Relaxed structures: Ca2CrPO7

One point defect at a time was put into Ca2CrPO7: O vacancy (site 1 of 5); Ca vacancy. The perfect cell has 33 atoms. Its lattice was held, and the atoms relaxed.

Ca2CrPO7 (Cm), spin-polarized, relaxed in r2SCAN:
{"group": "Cm", "cell": {"a": 7.054, "b": 9.157, "c": 4.787, "beta": 101.18}, "sites": [["Ca", "4b", 0.0018, 0.1958, 0.9997], ["Cr", "2a", 0.2896, 0, 0.5826], ["O", "2a", 0.0264, 0.5, 0.5056], ["O", "2a", 0.1409, 0, 0.2709], ["O", "2a", 0.3796, 0.5, 0.6883], ["O", "4b", 0.2393, 0.3615, 0.2349], ["O", "4b", 0.2682, 0.1479, 0.7806], ["P", "2a", 0.2293, 0.5, 0.4117]]}

Ca2CrPO7 (Cm), spin-polarized, relaxed in PBEsol:
{"group": "Cm", "cell": {"a": 7.037, "b": 9.144, "c": 4.767, "beta": 101.42}, "sites": [["Ca", "4b", 0.0021, 0.1947, 0.0008], ["Cr", "2a", 0.2909, 0, 0.5852], ["O", "2a", 0.0252, 0.5, 0.5031], ["O", "2a", 0.138, 0, 0.2718], ["O", "2a", 0.381, 0.5, 0.691], ["O", "4b", 0.2394, 0.3604, 0.2328], ["O", "4b", 0.268, 0.1489, 0.7803], ["P", "2a", 0.2302, 0.5, 0.4104]]}

Ca2CrPO7 (Cm), spin-polarized, relaxed in r2SCAN+rVV10:
{"group": "Cm", "cell": {"a": 7.037, "b": 9.099, "c": 4.769, "beta": 101.01}, "sites": [["Ca", "4b", 0.0017, 0.1971, 0.9998], ["Cr", "2a", 0.2882, 0, 0.5809], ["O", "2a", 0.0271, 0.5, 0.5088], ["O", "2a", 0.1415, 0, 0.2673], ["O", "2a", 0.381, 0.5, 0.69], ["O", "4b", 0.2402, 0.3607, 0.2359], ["O", "4b", 0.2663, 0.149, 0.7788], ["P", "2a", 0.2303, 0.5, 0.4135]]}

A neutral O vacancy (site 1 of 5) in Ca2CrPO7 (Cm), 33-atom cell, spin-polarized, relaxed in r2SCAN:
32
Lattice="-6.142 0 -4.6754 -4.4388 -4.5786 4.7113 -4.4388 4.5786 4.7113" pbc="T T T"
O -5.389 0 -3.275
O -3.166 0 -1.976
P -4.75 0 -1.881
O -7.832 0 -1.284
O -5.085 -1.277 -1.102
O -5.085 1.277 -1.102
Ca -7.09 -1.747 0.01
Ca -7.09 1.747 0.01
Ca -10.545 -2.703 0.099
Ca -10.545 2.703 0.099
O -2.017 -1.359 0.962
O -2.017 1.359 0.962
O -9.129 -1.363 1.106
O -9.129 1.363 1.106
O -6.538 0 1.516
Cr -2.409 0 1.894
Cr -9.483 0 2.039
O -4.174 0 2.211
O -11.264 0 2.354
P -12.769 0 2.799
P -5.654 0 2.762
O -8.742 0 3.522
O -13.022 -1.265 3.638
O -5.85 -1.262 3.617
O -13.022 1.265 3.638
O -5.85 1.262 3.617
Ca -7.979 -1.825 4.699
Ca -7.979 1.825 4.699
O -10.044 -1.479 5.802
O -10.044 1.479 5.802
O -7.478 0 6.206
Cr -10.563 0 6.402

A neutral O vacancy (site 1 of 5) in Ca2CrPO7 (Cm), 33-atom cell, spin-polarized, relaxed in PBEsol:
32
Lattice="-6.1176 0 -4.6395 -4.4371 -4.5721 4.6961 -4.4371 4.5721 4.6961" pbc="T T T"
O -5.381 0 -3.259
P -4.738 0 -1.857
O -3.146 0 -1.946
O -7.797 0 -1.262
O -5.072 -1.286 -1.077
O -5.072 1.286 -1.077
Ca -7.074 -1.743 0.021
Ca -7.074 1.743 0.021
Ca -10.524 -2.703 0.123
Ca -10.524 2.703 0.123
O -2.014 -1.364 0.963
O -2.014 1.364 0.963
O -9.114 -1.36 1.11
O -9.114 1.36 1.11
O -6.529 0 1.504
Cr -2.409 0 1.882
Cr -9.464 0 2.046
O -4.16 0 2.208
O -11.221 0 2.418
P -12.745 0 2.821
P -5.649 0 2.762
O -8.684 0 3.51
O -5.844 -1.27 3.616
O -5.844 1.27 3.616
O -13.013 -1.273 3.655
O -13.013 1.273 3.655
Ca -7.97 -1.816 4.697
Ca -7.97 1.816 4.697
O -10.029 -1.472 5.773
O -10.029 1.472 5.773
O -7.45 0 6.166
Cr -10.575 0 6.363

A neutral O vacancy (site 1 of 5) in Ca2CrPO7 (Cm), 33-atom cell, spin-polarized, relaxed in r2SCAN+rVV10:
32
Lattice="-6.135 0 -4.6702 -4.4206 -4.5495 4.6888 -4.4206 4.5495 4.6888" pbc="T T T"
O -5.368 0 -3.288
O -3.159 0 -1.954
P -4.745 0 -1.887
O -7.819 0 -1.279
O -5.087 -1.278 -1.113
O -5.087 1.278 -1.113
Ca -7.074 -1.753 0.002
Ca -7.074 1.753 0.002
Ca -10.52 -2.683 0.07
Ca -10.52 2.683 0.07
O -2.001 -1.358 0.965
O -2.001 1.358 0.965
O -9.098 -1.365 1.09
O -9.098 1.365 1.09
O -6.534 0 1.496
Cr -2.397 0 1.894
Cr -9.451 0 2.019
O -4.167 0 2.183
O -11.233 0 2.303
P -5.646 0 2.738
P -12.737 0 2.752
O -8.73 0 3.509
O -12.987 -1.265 3.591
O -5.841 -1.261 3.594
O -12.987 1.265 3.591
O -5.841 1.261 3.594
Ca -7.955 -1.826 4.668
Ca -7.955 1.826 4.668
O -9.997 -1.48 5.791
O -9.997 1.48 5.791
O -7.455 0 6.156
Cr -10.502 0 6.403

A neutral Ca vacancy in Ca2CrPO7 (Cm), 33-atom cell, spin-polarized, relaxed in r2SCAN:
32
Lattice="-6.142 0 -4.6754 -4.4388 -4.5786 4.7113 -4.4388 4.5786 4.7113" pbc="T T T"
O -5.555 0.01 -3.188
P -4.592 -0.086 -2.012
O -7.899 0.079 -1.261
O -5 -1.182 -1.024
Ca -10.467 -2.82 0.039
Ca -7.062 -1.598 0.023
O -9.161 -1.294 1.101
O -2.233 -1.227 1.077
O -9.687 1.313 1.372
O -6.503 -0.164 1.622
Cr -2.459 0.158 1.978
O -7.675 3.887 2.012
Cr -9.677 -0.102 2.124
O -4.172 0.398 2.25
O -11.302 -0.463 2.618
P -12.83 -0.002 2.803
P -5.634 0.085 2.815
O -8.642 -3.36 3.331
O -13.468 -1.164 3.505
O -8.754 -0.03 3.484
O -12.85 1.301 3.62
O -5.998 1.344 3.614
O -5.569 -1.147 3.734
Ca -7.75 -1.755 4.653
Ca -8.003 1.833 4.654
Ca -4.573 2.825 4.723
O -10.268 1.184 5.703
O -6.363 -3.123 5.806
O -9.691 -1.39 5.941
O -7.25 0.2 6.073
Cr -10.467 -0.171 6.598
O -9.894 0.098 8.101

A neutral Ca vacancy in Ca2CrPO7 (Cm), 33-atom cell, spin-polarized, relaxed in PBEsol:
32
Lattice="-6.1176 0 -4.6395 -4.4371 -4.5721 4.6961 -4.4371 4.5721 4.6961" pbc="T T T"
O -5.552 0.013 -3.177
P -4.576 -0.077 -1.998
O -7.845 0.055 -1.25
O -4.982 -1.184 -1.006
Ca -7.027 -1.623 0.038
Ca -10.452 -2.821 0.056
O -9.142 -1.277 1.077
O -2.233 -1.232 1.079
O -1.939 1.446 1.109
O -9.672 1.331 1.383
O -6.502 -0.161 1.609
Cr -2.47 0.144 1.973
O -7.655 3.913 2.007
Cr -9.652 -0.096 2.115
O -4.163 0.349 2.273
O -11.261 -0.453 2.639
P -12.806 -0.008 2.818
P -5.654 0.073 2.828
O -8.657 -3.33 3.339
O -13.423 -1.196 3.51
O -8.71 -0.025 3.464
O -12.838 1.297 3.644
O -5.99 1.35 3.617
O -5.606 -1.163 3.75
Ca -8.005 1.823 4.645
Ca -7.768 -1.753 4.657
Ca -4.57 2.843 4.692
O -10.211 1.213 5.683
O -9.663 -1.389 5.935
O -7.241 0.198 6.043
Cr -10.432 -0.15 6.586
O -9.861 0.11 8.108

A neutral Ca vacancy in Ca2CrPO7 (Cm), 33-atom cell, spin-polarized, relaxed in r2SCAN+rVV10:
32
Lattice="-6.135 0 -4.6702 -4.4206 -4.5495 4.6888 -4.4206 4.5495 4.6888" pbc="T T T"
O -5.566 0.002 -3.193
P -4.578 -0.088 -2.039
O -7.947 0.124 -1.194
O -4.973 -1.175 -1.036
Ca -10.45 -2.813 -0.001
Ca -7.038 -1.574 -0.017
O -9.145 -1.293 1.111
O -2.226 -1.229 1.102
O -9.709 1.287 1.397
O -6.5 -0.165 1.596
O -7.66 3.849 1.936
Cr -2.435 0.182 1.996
Cr -9.664 -0.126 2.133
O -4.173 0.486 2.191
O -11.254 -0.51 2.666
P -12.796 -0.03 2.795
P -5.603 0.11 2.767
O -8.593 -3.328 3.262
O -13.452 -1.181 3.49
O -8.716 -0.022 3.456
O -12.801 1.276 3.602
O -6.014 1.347 3.585
O -5.501 -1.125 3.685
Ca -7.682 -1.763 4.615
Ca -7.975 1.842 4.677
Ca -4.601 2.795 4.709
O -10.224 1.185 5.65
O -6.302 -3.076 5.769
O -9.646 -1.384 5.868
O -7.175 0.171 6.045
Cr -10.434 -0.179 6.531
O -9.875 0.082 8.04
